Na2YCuI5Br (P1)

Na2YCuI5Br was built from Na2YAgI6 (R3) by replacing 16.7% of the I by Br in an ordered pattern, then replacing Ag by Cu.

Structure relaxed by HSE06 in our DFT code. Relaxed separately: r2SCAN (our DFT code) and the machine-learned potential PET-OMat-S.

Computing times, on virtual CPUs of a shared AMD EPYC server
Method | k-points | One run
HSE06 (our DFT code) | 2×2×2 | 65 s on 1 CPU
r2SCAN (our DFT code) | 4×4×4 | 3.1 min on 1 CPU
r2SCAN+D3(BJ)-ATM (our DFT code) | 4×4×4 | 1.8 min on 1 CPU
TM (VASP) | 4×4×4 | not given
revM06 (VASP) | 2×2×2 | not given
PET-OMat-S | n/a | under 1 s on 1 CPU
One run is the wall time to compute the 10-atom cell from scratch, at fixed geometry with those k-points, plus any analysis of its bands, orbitals and charges, which differs between methods. Semilocal runs correct the energies, forces and stresses of HSE06 (our DFT code) for a coarse k-mesh, and a single run's time leaves them out.

Spin-orbit coupling is left out of the properties listed below, though the crystal holds I. The formation energy's elemental references include the Br2 molecule and the I2 molecule. The HSE06 k-mesh is coarse, which can put its gap about 0.05 eV off.

The crystal is triclinic (P1). Its primitive cell in JSON:
{"lattice_angstrom": [[3.7558, 2.3212, 7.3984], [-3.9274, 2.3379, 7.4885], [-0.0715, -4.3266, 7.3375]], "species": ["Na", "Na", "Y", "Cu", "Br", "I", "I", "I", "I", "I"], "fractional": [[0.999, 0.0194, 0.9759], [0.5264, 0.51, 0.522], [0.189, 0.1927, 0.2057], [0.778, 0.7837, 0.7761], [0.9361, 0.2657, 0.5716], [0.2797, 0.5716, 0.9519], [0.5819, 0.9303, 0.2941], [0.0918, 0.8047, 0.4232], [0.7982, 0.43, 0.0844], [0.424, 0.096, 0.7993]]}

At 0 K, HSE06 finds no imaginary vibration at the zone centre.

Band gap (eV): HSE06 gives 3.85, r2SCAN gives 2.73
Formation energy (eV/atom): HSE06 gives −1.409, r2SCAN gives −1.465, PET-OMat-S gives −1.275
Volume per atom (Å³): HSE06 gives 37.87, r2SCAN gives 36.81, PET-OMat-S gives 38.25
Bulk modulus (GPa): PET-OMat-S gives 11

In HSE06 the gap is indirect. revM06 typically makes a semiconductor's gap 1.3 eV too wide. The hybrid revM06 in the program VASP disagrees on the band gap, giving 5.71 eV.